Relaxed structures: Sc3Ru2In3

In Sc3Ru2In3, one In atom in 9 was replaced by Ga or Cd. All runs used one cell of 24 atoms, in which the atoms and the lattice relaxed.

Sc3Ru2In3 (P-62m), relaxed in r2SCAN:
{"group": "P-62m", "cell": {"a": 7.44, "c": 3.282}, "sites": [["In", "3g", 0, 0.7613, 0.5], ["Ru", "2d", "1/3", "2/3", 0.5], ["Sc", "3f", 0, 0.4198, 0]]}

Sc3Ru2In3 (P-62m), relaxed in PBEsol:
{"group": "P-62m", "cell": {"a": 7.382, "c": 3.246}, "sites": [["In", "3g", 0, 0.7614, 0.5], ["Ru", "2d", "1/3", "2/3", 0.5], ["Sc", "3f", 0, 0.4193, 0]]}

Sc3Ru2In3 (P-62m), relaxed in r2SCAN+SOC:
{"group": "P-62m", "cell": {"a": 7.437, "c": 3.284}, "sites": [["In", "3g", 0, 0.7612, 0.5], ["Ru", "2d", "1/3", "2/3", 0.5], ["Sc", "3f", 0, 0.4197, 0]]}

Sc3Ru2In3 (P-62m), relaxed in HSE06:
{"group": "P-62m", "cell": {"a": 7.447, "c": 3.271}, "sites": [["In", "3g", 0, 0.7615, 0.5], ["Ru", "2d", "1/3", "2/3", 0.5], ["Sc", "3f", 0, 0.4206, 0]]}

Ga substituting for In in Sc3Ru2In3 (P-62m), 1 in 9, relaxed in r2SCAN:
{"group": "Amm2", "cell": {"a": 9.84, "b": 12.784, "c": 7.424}, "sites": [["Ga", "2b", 0.5, 0, 0.7407], ["In", "4c", 0.1684, 0, 0.7625], ["In", "4e", 0.5, 0.1169, 0.1164], ["In", "8f", 0.168, 0.1193, 0.1213], ["Ru", "4e", 0.5, 0.1668, 0.5048], ["Ru", "8f", 0.1672, 0.1674, 0.5004], ["Sc", "2a", 0, 0, 0.4217], ["Sc", "4c", 0.3349, 0, 0.4232], ["Sc", "4d", 0, 0.2091, 0.7905], ["Sc", "8f", 0.3352, 0.2066, 0.789]]}

Ga substituting for In in Sc3Ru2In3 (P-62m), 1 in 9, relaxed in PBEsol:
{"group": "Amm2", "cell": {"a": 9.732, "b": 12.693, "c": 7.362}, "sites": [["Ga", "2a", 0, 0, 0.7426], ["In", "4c", 0.3312, 0, 0.7628], ["In", "4d", 0, 0.117, 0.1158], ["In", "8f", 0.3322, 0.1194, 0.1211], ["Ru", "4d", 0, 0.1661, 0.5041], ["Ru", "8f", 0.3328, 0.1672, 0.5004], ["Sc", "2b", 0.5, 0, 0.4212], ["Sc", "4c", 0.1652, 0, 0.4224], ["Sc", "4e", 0.5, 0.2089, 0.7909], ["Sc", "8f", 0.1648, 0.2067, 0.7895]]}

Ga substituting for In in Sc3Ru2In3 (P-62m), 1 in 9, relaxed in r2SCAN+SOC:
{"group": "Amm2", "cell": {"a": 9.845, "b": 12.778, "c": 7.422}, "sites": [["Ga", "2b", 0.5, 0, 0.7405], ["In", "4c", 0.1684, 0, 0.7624], ["In", "4e", 0.5, 0.1169, 0.1165], ["In", "8f", 0.168, 0.1194, 0.1213], ["Ru", "4e", 0.5, 0.1668, 0.5048], ["Ru", "8f", 0.1672, 0.1675, 0.5003], ["Sc", "2a", 0, 0, 0.4216], ["Sc", "4c", 0.3349, 0, 0.4231], ["Sc", "4d", 0, 0.2091, 0.7906], ["Sc", "8f", 0.3352, 0.2066, 0.7891]]}

Ga substituting for In in Sc3Ru2In3 (P-62m), 1 in 9, relaxed in HSE06:
{"group": "Amm2", "cell": {"a": 9.805, "b": 12.783, "c": 7.448}, "sites": [["Ga", "2b", 0.5, 0, 0.7365], ["In", "4c", 0.1692, 0, 0.7621], ["In", "4e", 0.5, 0.1164, 0.1176], ["In", "8f", 0.1674, 0.1189, 0.1218], ["Ru", "4e", 0.5, 0.1691, 0.5056], ["Ru", "8f", 0.1671, 0.1682, 0.5005], ["Sc", "2a", 0, 0, 0.4239], ["Sc", "4c", 0.3351, 0, 0.4237], ["Sc", "4d", 0, 0.2089, 0.7895], ["Sc", "8f", 0.3348, 0.2067, 0.7884]]}

Cd substituting for In in Sc3Ru2In3 (P-62m), 1 in 9, relaxed in r2SCAN:
{"group": "Amm2", "cell": {"a": 9.871, "b": 12.873, "c": 7.417}, "sites": [["Cd", "2b", 0.5, 0, 0.7641], ["In", "4c", 0.165, 0, 0.7611], ["In", "4e", 0.5, 0.1187, 0.1174], ["In", "8f", 0.1669, 0.1195, 0.1181], ["Ru", "4e", 0.5, 0.1666, 0.4991], ["Ru", "8f", 0.1673, 0.1649, 0.5017], ["Sc", "2a", 0, 0, 0.4171], ["Sc", "4c", 0.3344, 0, 0.4194], ["Sc", "4d", 0, 0.2115, 0.791], ["Sc", "8f", 0.3333, 0.2113, 0.791]]}

Cd substituting for In in Sc3Ru2In3 (P-62m), 1 in 9, relaxed in PBEsol:
{"group": "Amm2", "cell": {"a": 9.757, "b": 12.773, "c": 7.361}, "sites": [["Cd", "2b", 0.5, 0, 0.7639], ["In", "4c", 0.166, 0, 0.7616], ["In", "4e", 0.5, 0.1185, 0.1171], ["In", "8f", 0.1668, 0.1194, 0.1186], ["Ru", "4e", 0.5, 0.167, 0.4988], ["Ru", "8f", 0.1672, 0.1653, 0.5013], ["Sc", "2a", 0, 0, 0.4177], ["Sc", "4c", 0.3344, 0, 0.4195], ["Sc", "4d", 0, 0.2108, 0.791], ["Sc", "8f", 0.3335, 0.2106, 0.7907]]}

Cd substituting for In in Sc3Ru2In3 (P-62m), 1 in 9, relaxed in r2SCAN+SOC:
{"group": "Amm2", "cell": {"a": 9.876, "b": 12.868, "c": 7.414}, "sites": [["Cd", "2b", 0.5, 0, 0.7641], ["In", "4c", 0.1651, 0, 0.7612], ["In", "4e", 0.5, 0.1188, 0.1174], ["In", "8f", 0.167, 0.1195, 0.1181], ["Ru", "4e", 0.5, 0.1666, 0.499], ["Ru", "8f", 0.1672, 0.1649, 0.5016], ["Sc", "2a", 0, 0, 0.4171], ["Sc", "4c", 0.3344, 0, 0.4194], ["Sc", "4d", 0, 0.2115, 0.791], ["Sc", "8f", 0.3334, 0.2112, 0.7909]]}

Cd substituting for In in Sc3Ru2In3 (P-62m), 1 in 9, relaxed in HSE06:
{"group": "Amm2", "cell": {"a": 9.843, "b": 12.888, "c": 7.426}, "sites": [["Cd", "2b", 0.5, 0, 0.7645], ["In", "4c", 0.1648, 0, 0.7609], ["In", "4e", 0.5, 0.119, 0.1181], ["In", "8f", 0.1667, 0.1194, 0.1178], ["Ru", "4e", 0.5, 0.1667, 0.4985], ["Ru", "8f", 0.1672, 0.1647, 0.5018], ["Sc", "2a", 0, 0, 0.4174], ["Sc", "4c", 0.3343, 0, 0.42], ["Sc", "4d", 0, 0.212, 0.791], ["Sc", "8f", 0.333, 0.2118, 0.7907]]}
